Li4AgAu3S4 (C2/m)

Li4AgAu3S4 was built from LiAgS (Cmme) by replacing 75% of the Ag by Au in an ordered pattern.

r2SCAN: meta-GGA DFT, gave the structure
HSE06: hybrid DFT, at the r2SCAN geometry
PBEsol: plane-wave DFT, relaxed for itself
DD-PBE0+SOC: dielectric-dependent hybrid DFT, at the r2SCAN geometry

Computing times, on virtual CPUs of a shared AMD EPYC server
Method | k-points | One run
r2SCAN | 5×5×5 | 85 s on 1 CPU
PBEsol | 5×5×5 | 48 s on 1 CPU
HSE06 | 3×3×3 | 68 s on 1 CPU
DD-PBE0+SOC | 3×3×3 | 2.7 min on 4 CPUs
One run is the wall time to compute the 12-atom cell from scratch, at fixed geometry with those k-points, plus any analysis of its bands, orbitals and charges, which differs between methods. One run of DD-PBE0+SOC leaves out the run for its permittivity.

The formation energy's elemental references include the S8 molecule. DD-PBE0 is a dielectric-dependent global hybrid on PBE, whose share of exact exchange is 1/ε∞. By the cell's electronic permittivity in r2SCAN, 1/ε∞ is 17.3%.

Property | Method and value
Band gap (eV) | r2SCAN gives 1.72, HSE06 gives 2.17, PBEsol gives 1.19, DD-PBE0+SOC gives 2.25
Formation energy (eV/atom) | r2SCAN gives −0.832, PBEsol gives −0.707
Volume per atom (Å³) | r2SCAN gives 19.14, PBEsol gives 18.57
Bulk modulus (GPa) | PBEsol gives 41
Harmonic-mean hole mass (m_e) | r2SCAN gives 0.44, PBEsol gives 0.41
Mean electronic permittivity | r2SCAN gives 5.78

In r2SCAN the gap is nearly direct in this ordered cell; the valence edge is mainly S p and Au d; the conduction edge is mainly Au p and Li p.

At 0 K, r2SCAN finds a vibration that is very soft or unstable. Its r2SCAN energy of mixing from LiAgS and LiAuS in the Cmme structure is −4 meV/atom.

data_Li4AgAu3S4
_symmetry_space_group_name_H-M 'C2/m'
_symmetry_Int_Tables_number 12
_cell_length_a 12.718
_cell_length_b 6.691
_cell_length_c 6.062
_cell_angle_alpha 90
_cell_angle_beta 117.06
_cell_angle_gamma 90
loop_
_atom_site_label
_atom_site_fract_x
_atom_site_fract_y
_atom_site_fract_z
Li1 0.2495 0.2448 0.2463
S1 0.3431 0 0.5983
S2 0.8395 0 0.088
Au1 0 0 0
Au2 0 0.5 0.5
Au3 0 0.5 0
Ag1 0 0 0.5

Li has 4 S at 2.45 to 2.52 Å.